Relaxed structures: CoFe

In CoFe, every Co atom was replaced by Ni, Pd or Pt. Each began in the structure of CoFe, and the atoms and the lattice relaxed within its symmetry.

PtFe (Pm-3m), held on the lattice of CoFe, spin-polarized, relaxed in PBEsol (VASP):
{"group": "Pm-3m", "cell": {"a": 2.799}, "sites": [["Fe", "1a", 0, 0, 0], ["Pt", "1b", 0.5, 0.5, 0.5]]}
